Computed properties of Cs4HClBr2 (P2/m)

The starting structure is a calculated one from the Alexandria database (agm004813447).

How was it computed?
Structure relaxed by PBEsol in the program VASP. Also run on that structure: the hybrid HSE06 (VASP). Relaxed separately: the machine-learned potential PET-OMAD-S and r2SCAN (VASP).

Computing times, on virtual CPUs of a shared AMD EPYC server
Method | k-points | One run
PBEsol (VASP) | 3×6×3 | 2.6 min on 1 CPU
r2SCAN (VASP) | 3×6×3 | 3.3 min on 2 CPUs
r2SCAN-L (VASP) | 3×6×3 | 2.3 min on 8 CPUs
DD-RSH-CAM (VASP) | 2×3×2 | 3.2 min on 6 CPUs
HSE06 (VASP) | 2×4×2 | 1.8 min on 12 CPUs
PET-OMAD-S | n/a | under 1 s on 1 CPU
One run is the wall time to compute the 8-atom cell from scratch, at fixed geometry with those k-points, plus any analysis of its bands, orbitals and charges, which differs between methods. One run of DD-RSH-CAM (VASP) leaves out the run for its permittivity. Semilocal runs correct the energies, forces and stresses of HSE06 (VASP) for a coarse k-mesh, and a single run's time leaves them out.

The formation energy's elemental references include the Br2 molecule. The HSE06 k-mesh is coarse, which can put its gap about 0.05 eV off.

Where are the atoms?
data_Cs4HClBr2
_symmetry_space_group_name_H-M 'P2/m'
_symmetry_Int_Tables_number 10
_cell_length_a 8.483
_cell_length_b 4.9
_cell_length_c 8.522
_cell_angle_alpha 90
_cell_angle_beta 109.29
_cell_angle_gamma 90
loop_
_atom_site_label
_atom_site_fract_x
_atom_site_fract_y
_atom_site_fract_z
H1 0 0 0
Cl1 0.5 0.5 0
Br1 0 0.5 0.5
Br2 0.5 0 0.5
Cs1 0.7529 0 0.2314
Cs2 0.2356 0.5 0.228

What does the calculation predict?
Property | PBEsol | HSE06 | PET-OMAD-S | r2SCAN
Band gap (eV) | 3.23 | 4.35 | n/a | 3.69
Formation energy (eV/atom) | −1.489 | n/a | −1.491 | −1.667
Volume per atom (Å³) | 41.79 | n/a | 41.51 | 43.91
Mean static permittivity | 7.2 | n/a | n/a | n/a
Bulk modulus (GPa) | 12 | n/a | 12 | 11
Long-wavelength refractive index | 1.65 | n/a | n/a | n/a
Shear modulus (GPa) | 6 | n/a | 6 | 6

In PBEsol the gap is indirect; the valence edge is mainly H s. The hybrid DD-RSH-CAM in the program VASP disagrees on the band gap, giving 6.01 eV.

What is known of its stability?
At 0 K, PBEsol finds no imaginary vibration at the zone centre.